Computed properties of Sn4Cd4S4Te3Se (Fmm2)

Sn4Cd4S4Te3Se was derived from SnGeSSe (Pmmn; itself made from GeSe by substitution) by replacing Ge by Cd, then replacing 75% of the Se by Te in an ordered pattern.

How was it computed?
We optimised the atoms and lattice with plane-wave r2SCAN in VASP, keeping the symmetry. For comparison we relaxed it with PBEsol (VASP) and the machine-learned potential MACE-MPA-0.

Computing times, on virtual CPUs of a shared Intel Xeon server
Method | k-points | One run
r2SCAN (VASP) | 5×5×5 | 5.1 min on 8 CPUs
PBEsol (VASP) | 5×5×5 | 3.6 min on 4 CPUs
MACE-MPA-0 | n/a | under 1 s on 1 CPU
One run is the wall time to compute the 16-atom cell from scratch, at fixed geometry with those k-points, plus any analysis of its bands, orbitals and charges, which differs between methods.

A machine-learned potential finds that this structure, once disturbed, distorts and gains at least 36 meV per atom. The formation energy's elemental references include the S8 molecule. The density of states is a broadened average over interpolated bands, and can be 20% or more from the value at the Fermi level itself.

Where are the atoms?
The crystal is orthorhombic, Fmm2 (No. 42), with a = 8.361 Å, b = 11.737 Å, c = 16.975 Å. Its sites are S 8b (1/4, 1/4, 0.3177), 4a (0, 0, 0.1694), 4a (0, 0, 0.6920); Cd 8d (0.259, 0, 0.0816), 8c (0, 0.2536, 0.4214); Te 8b (1/4, 1/4, 0.0558), 4a (0, 0, 0.4496); Se 4a (0, 0, 0.9265); Sn 8d (0.260, 0, 0.3138), 8c (0, 0.2445, 0.1910).

What does the calculation predict?
Property | r2SCAN | PBEsol | MACE-MPA-0
Formation energy (eV/atom) | −0.424 | −0.371 | −0.384
Volume per atom (Å³) | 26.03 | 24.87 | 26.52
Density of states within 0.4 eV of E_F (states/eV per atom) | 0.12 | 0.18 | n/a

It has no band gap in r2SCAN, and the states at the Fermi level are mainly S p, Te p and Sn s.

What is known of its stability?
At 0 K, MACE-MPA-0 finds it unstable, with imaginary vibration at the zone centre (down to 76i cm⁻¹).